Crystal record: TiRuO3 (P21/m)

The starting structure is that of Ti2O3 (P2_1/m), with half of the Ti replaced by Ru in one ordered arrangement.

Method
We optimised the atoms and lattice with plane-wave HSE06 in our DFT code, keeping the symmetry. We then ran local-orbital PBEsol+U (SIESTA; U = 2.5 eV on Ti 3d) on the result. For comparison we relaxed it with r2SCAN (our DFT code) and PBEsol (our DFT code).

Computing times, on virtual CPUs of a shared AMD EPYC server
Method | k-points | One run
HSE06 (our DFT code) | 5×8×4 | 90 s on 2 CPUs
PBEsol (our DFT code) | 5×8×4 | 25 s on 1 CPU
r2SCAN (our DFT code) | 5×8×4 | 44 s on 1 CPU
PBEsol+U (SIESTA) | 5×8×4 | not given
r2SCAN (our DFT code, second run) | 5×8×4 | 32 s on 1 CPU
One run is the wall time to compute the 10-atom cell from scratch, at fixed geometry with those k-points, plus any analysis of its bands, orbitals and charges, which differs between methods.

Properties
Property | Method and value
Band gap (eV) | HSE06 gives 1.96, r2SCAN gives 0.87, PBEsol+U gives 0.75, PBEsol gives 0.66
Formation energy (eV/atom) | HSE06 gives −2.025, r2SCAN gives −2.065, PBEsol gives −1.885
Volume per atom (Å³) | HSE06 gives 11.49, r2SCAN gives 11.60, PBEsol gives 11.51
Bulk modulus (GPa) | PBEsol gives 123
Shear modulus (GPa) | PBEsol gives 59
Debye temperature from elasticity (K) | PBEsol gives 475
Highest TO phonon at Γ (cm⁻¹) | PBEsol gives 617

In HSE06 the gap is indirect. The machine-learned potential SevenNet-0 has no result, as it relaxes the parent to another structure.

Stability
At 0 K, PBEsol finds no imaginary vibration at the zone centre.

Structure
The crystal is monoclinic (P21/m). Its primitive cell in extended XYZ format, in Å:
10
Lattice="5.4255 0 -0.1975 0 3.1 0 -1.8146 0 6.899" pbc="T T T"
O -1.356 2.325 5.816
O 0.099 2.325 3.615
O 1.237 0.775 5.749
O 2.374 2.325 0.953
O 3.512 0.775 3.086
O 4.967 0.775 0.885
Ti -0.398 0.775 4.625
Ti 4.009 2.325 2.077
Ru 1.38 0.775 0.062
Ru 2.231 2.325 6.639